Relaxed structures: Ag3AsSe4

One point defect at a time was put into Ag3AsSe4: Ag-on-As antisite; Ag-on-Se antisite. The perfect cell has 32 atoms. Its lattice was held, and the atoms relaxed.

Ag3AsSe4 (P-43m), relaxed in r2SCAN:
{"group": "P-43m", "cell": {"a": 5.939}, "sites": [["Ag", "3c", 0, 0.5, 0.5], ["As", "1a", 0, 0, 0], ["Se", "4e", 0.232, 0.232, 0.232]]}

Ag3AsSe4 (P-43m), relaxed in r2SCAN+rVV10:
{"group": "P-43m", "cell": {"a": 5.901}, "sites": [["Ag", "3c", 0, 0.5, 0.5], ["As", "1a", 0, 0, 0], ["Se", "4e", 0.2334, 0.2334, 0.2334]]}

A neutral Ag-on-As antisite in Ag3AsSe4 (P-43m), 32-atom cell, relaxed in r2SCAN:
{"group": "I-43m", "cell": {"a": 11.877}, "sites": [["Ag", "2a", 0, 0, 0], ["Ag", "24g", 0.0061, 0.2505, 0.2505], ["As", "6b", 0, 0, 0.5], ["Se", "8c", 0.1247, 0.1247, 0.1247], ["Se", "24g", 0.1161, 0.1161, 0.6183]]}

A neutral Ag-on-As antisite in Ag3AsSe4 (P-43m), 32-atom cell, relaxed in PBEsol:
{"group": "I-43m", "cell": {"a": 11.741}, "sites": [["Ag", "2a", 0, 0, 0], ["Ag", "24g", 0.0053, 0.2506, 0.2506], ["As", "6b", 0, 0, 0.5], ["Se", "8c", 0.1246, 0.1246, 0.1246], ["Se", "24g", 0.1189, 0.1189, 0.6217]]}

A neutral Ag-on-As antisite in Ag3AsSe4 (P-43m), 32-atom cell, relaxed in r2SCAN+rVV10:
{"group": "I-43m", "cell": {"a": 11.802}, "sites": [["Ag", "2a", 0, 0, 0], ["Ag", "24g", 0.0054, 0.2505, 0.2505], ["As", "6b", 0, 0, 0.5], ["Se", "8c", 0.1247, 0.1247, 0.1247], ["Se", "24g", 0.1167, 0.1167, 0.6188]]}

A neutral Ag-on-Se antisite in Ag3AsSe4 (P-43m), 32-atom cell, relaxed in r2SCAN:
{"group": "R3m", "cell": {"a": 16.797, "c": 10.286}, "sites": [["Ag", "3a", 0, 0, 0.732], ["Ag", "9b", 0.0952, 0.1904, 0.6466], ["Ag", "9b", 0.1703, 0.0851, 0.3303], ["Ag", "18c", 0.0821, 0.4085, 0.6839], ["As", "3a", 0, 0, 0.9852], ["As", "9b", 0.1688, 0.3376, 0.3294], ["Se", "9b", 0.0014, 0.5007, 0.7632], ["Se", "9b", 0.0894, 0.1789, 0.3983], ["Se", "9b", 0.1516, 0.0758, 0.077], ["Se", "18c", 0.0961, 0.4181, 0.4242]]}

A neutral Ag-on-Se antisite in Ag3AsSe4 (P-43m), 32-atom cell, relaxed in PBEsol:
{"group": "R3m", "cell": {"a": 16.604, "c": 10.168}, "sites": [["Ag", "3a", 0, 0, 0.7268], ["Ag", "9b", 0.0951, 0.1901, 0.6482], ["Ag", "9b", 0.1712, 0.0856, 0.3326], ["Ag", "18c", 0.0833, 0.4091, 0.6829], ["As", "3a", 0, 0, 0.9802], ["As", "9b", 0.1683, 0.3366, 0.3286], ["Se", "9b", 0.0038, 0.5019, 0.755], ["Se", "9b", 0.0868, 0.1736, 0.4015], ["Se", "9b", 0.153, 0.0765, 0.0793], ["Se", "18c", 0.0935, 0.4185, 0.4267]]}

A neutral Ag-on-Se antisite in Ag3AsSe4 (P-43m), 32-atom cell, relaxed in r2SCAN+rVV10:
{"group": "R3m", "cell": {"a": 16.69, "c": 10.221}, "sites": [["Ag", "3a", 0, 0, 0.7258], ["Ag", "9b", 0.0956, 0.1913, 0.6459], ["Ag", "9b", 0.1711, 0.0855, 0.3295], ["Ag", "18c", 0.0818, 0.4064, 0.6866], ["As", "3a", 0, 0, 0.9806], ["As", "9b", 0.1688, 0.3375, 0.3282], ["Se", "9b", 0.0027, 0.5013, 0.7606], ["Se", "9b", 0.089, 0.178, 0.3977], ["Se", "9b", 0.1514, 0.0757, 0.0758], ["Se", "18c", 0.0974, 0.419, 0.4268]]}
